Li4AgAu3O4 (C2/m)

Li4AgAu3O4 was modelled from LiAgS (Cmme) by replacing 75% of the Ag by Au in an ordered pattern, then replacing S by O.

Method
The geometry is from PBEsol (our DFT code, 420 eV cutoff) under symmetry constraints. Values from the hybrid HSE06 (our DFT code), the machine-learned potential SevenNet-l3i5 and r2SCAN (our DFT code) follow a separate relaxation.

Computing times, on virtual CPUs of a shared AMD EPYC server
Method | k-points | One run
PBEsol (our DFT code) | 6×6×6 | 51 s on 1 CPU
r2SCAN (our DFT code) | 6×6×6 | 40 s on 1 CPU
RS-DDH (our DFT code) | 3×3×3 | 34 s on 1 CPU
HSE06 (our DFT code) | 3×3×3 | 41 s on 1 CPU
HSE06 (VASP) | 3×3×3 | not given
SevenNet-l3i5 | n/a | under 1 s on 1 CPU
One run is the wall time to compute the 12-atom cell from scratch, at fixed geometry with those k-points, plus any analysis of its bands, orbitals and charges, which differs between methods. One run of RS-DDH (our DFT code) leaves out the run for its permittivity. Semilocal runs correct the energies, forces and stresses of HSE06 (our DFT code) for a coarse k-mesh, and a single run's time leaves them out.

The HSE06 k-mesh is coarse, which can put its gap about 0.05 eV off.

Structure
data_Li4AgAu3O4
_symmetry_space_group_name_H-M 'C2/m'
_symmetry_Int_Tables_number 12
_cell_length_a 10.804
_cell_length_b 5.665
_cell_length_c 5.372
_cell_angle_alpha 90
_cell_angle_beta 115.81
_cell_angle_gamma 90
loop_
_atom_site_label
_atom_site_fract_x
_atom_site_fract_y
_atom_site_fract_z
Li1 0.2483 0.2501 0.2398
O1 0.3329 0 0.5888
O2 0.8274 0 0.0704
Au1 0 0 0
Au2 0 0.5 0.5
Au3 0 0.5 0
Ag1 0 0 0.5

Stability
At 0 K, PBEsol finds no imaginary vibration at the zone centre, though HSE06 finds it unstable against strain.

Properties
Property | PBEsol | HSE06 | SevenNet-l3i5 | r2SCAN
Band gap (eV) | 0.68 | 1.67 | n/a | 1.04
Formation energy (eV/atom) | −0.934 | −0.890 | −0.952 | −1.014
Volume per atom (Å³) | 12.33 | 12.75 | 13.14 | 12.52
Mean static permittivity | n/a | n/a | n/a | 13.8
Bulk modulus (GPa) | 76 | n/a | 65 | 74
Harmonic-mean electron mass (m_e) | 0.478 | 0.529 | n/a | 0.610
Harmonic-mean hole mass (m_e) | 0.41 | 0.35 | n/a | 0.44
Long-wavelength refractive index | n/a | n/a | n/a | 2.70
Shear modulus (GPa) | 23 | n/a | 21 | 21

In PBEsol the gap is indirect; the valence edge is mainly Au d and O p.